Relaxed structures: Ag3In

In Ag3In, a fraction x of the Ag atoms was replaced by Au. Every composition used one cell of 8 atoms with 6 of these sites, and the atoms and the lattice relaxed.

AgAu2In (P4/mmm), relaxed in r2SCAN (our DFT code):
{"group": "P4/mmm", "cell": {"a": 4.398, "c": 3.812}, "sites": [["Ag", "1c", 0.5, 0.5, 0], ["Au", "2e", 0, 0.5, 0.5], ["In", "1a", 0, 0, 0]]}

AgAu2In (P4/mmm), relaxed in PBEsol (our DFT code):
{"group": "P4/mmm", "cell": {"a": 4.294, "c": 3.877}, "sites": [["Ag", "1c", 0.5, 0.5, 0], ["Au", "2e", 0, 0.5, 0.5], ["In", "1a", 0, 0, 0]]}

AgAu2In (P4/mmm), relaxed in r2SCAN-L (VASP):
{"group": "P4/mmm", "cell": {"a": 4.455, "c": 3.827}, "sites": [["Ag", "1c", 0.5, 0.5, 0], ["Au", "2e", 0, 0.5, 0.5], ["In", "1a", 0, 0, 0]]}

AgAu2In (P4/mmm), relaxed in HSE06 (our DFT code):
{"group": "P4/mmm", "cell": {"a": 4.404, "c": 3.826}, "sites": [["Ag", "1c", 0.5, 0.5, 0], ["Au", "2e", 0, 0.5, 0.5], ["In", "1a", 0, 0, 0]]}

AgAu5In2 (I4/mmm), relaxed in PBEsol (our DFT code):
{"group": "I4/mmm", "cell": {"a": 6.052, "c": 7.824}, "sites": [["Ag", "2b", 0, 0, 0.5], ["Au", "2a", 0, 0, 0], ["Au", "8f", 0.25, 0.25, 0.25], ["In", "4c", 0, 0.5, 0]]}

Au3In (Pm-3m), relaxed in r2SCAN-L (VASP):
{"group": "Pm-3m", "cell": {"a": 4.235}, "sites": [["Au", "3c", 0, 0.5, 0.5], ["In", "1a", 0, 0, 0]]}
